Trigonal CsCa2InCl6 from first principles

This crystal was derived from KSr2InBr6 (R3) by replacing Sr by Ca, then replacing Br by Cl, then replacing K by Cs.

How was it computed?
r2SCAN: meta-GGA DFT (our DFT code), gave the structure
HSE06: hybrid DFT (our DFT code), at the r2SCAN geometry
PBEsol: plane-wave DFT (our DFT code), relaxed for itself
MACE-MPA-0: machine-learned potential, relaxed for itself

Computing times, on virtual CPUs of a shared AMD EPYC server
Method | k-points | One run
r2SCAN (our DFT code) | 5×5×5 | 1.8 min on 1 CPU
PBEsol (our DFT code) | 5×5×5 | 49 s on 1 CPU
LAK (VASP) | 5×5×5 | not given
TPSSh (VASP) | 3×3×3 | not given
HSE06 (our DFT code) | 3×3×3 | 87 s on 1 CPU
HSE06+BSE (VASP) | 4×4×4 | not given
MACE-MPA-0 | n/a | under 1 s on 1 CPU
One run is the wall time to compute the 10-atom cell from scratch, at fixed geometry with those k-points, plus any analysis of its bands, orbitals and charges, which differs between methods. The time of a method with +BSE in its name includes its semilocal bands and screening, but not the run whose gap it borrows.

Where are the atoms?
Trigonal, R3 (No. 146, hexagonal axes), with a = 7.605 Å, c = 18.638 Å
Cs 3a (0, 0, 0.9627)
Cl 9b (0.1374, 0.3480, 0.2868), 9b (0.3324, 0.2239, 0.1266)
Ca 3a (0, 0, 0.2091), 3a (0, 0, 0.7136)
In 3a (0, 0, 0.4959)

Ca has 6 Cl at 2.69 to 2.74 Å; In has 6 Cl at 3.14 to 3.43 Å.

What does the calculation predict?
Property | Method and value
Band gap (eV) | r2SCAN gives 4.39, HSE06 gives 4.92, PBEsol gives 3.84
Formation energy (eV/atom) | r2SCAN gives −2.320, PBEsol gives −2.070, MACE-MPA-0 gives −2.141
Volume per atom (Å³) | r2SCAN gives 31.12, PBEsol gives 30.00, MACE-MPA-0 gives 31.93
Bulk modulus (GPa) | PBEsol gives 24, MACE-MPA-0 gives 22
Harmonic-mean electron mass (m_e) | r2SCAN gives 0.637, PBEsol gives 0.632
Harmonic-mean hole mass (m_e) | r2SCAN gives 3.21, PBEsol gives 3.28
Mean electronic permittivity | r2SCAN gives 2.92, PBEsol gives 3.18

In r2SCAN the gap is indirect; the valence edge is mainly In s and Cl p; the conduction edge is mainly In p. HLE17 in the program VASP has no result, as it failed a test of convergence. Excitons were added by the Bethe-Salpeter equation (HSE06+BSE, in VASP), on PBEsol bands moved rigidly to the gap of HSE06. In tests, such excitons' binding energies lay up to 35% above those of published calculations. The ions are held still. In a polar crystal their screening weakens the real binding, at times severalfold if it is well under 1 eV. The equation's k-mesh and limited bands can put its refractive index 5% off, or 10% near the absorption edge. HSE06's gap is often 1 to 3 eV too narrow in a wide-gap crystal, and about 1 eV in a thin film, which puts the excitons too low by as much, and an index up to 15% too high. In HSE06+BSE, the lowest direct exciton's binding energy is 0.82 eV, the lowest bright exciton's energy is 4.16 eV and the mean refractive index at 589 nm is 1.97. The binding energy counts from the smallest direct gap, and that exciton is bright.

What is known of its stability?
At 0 K, r2SCAN finds no imaginary vibration at the zone centre.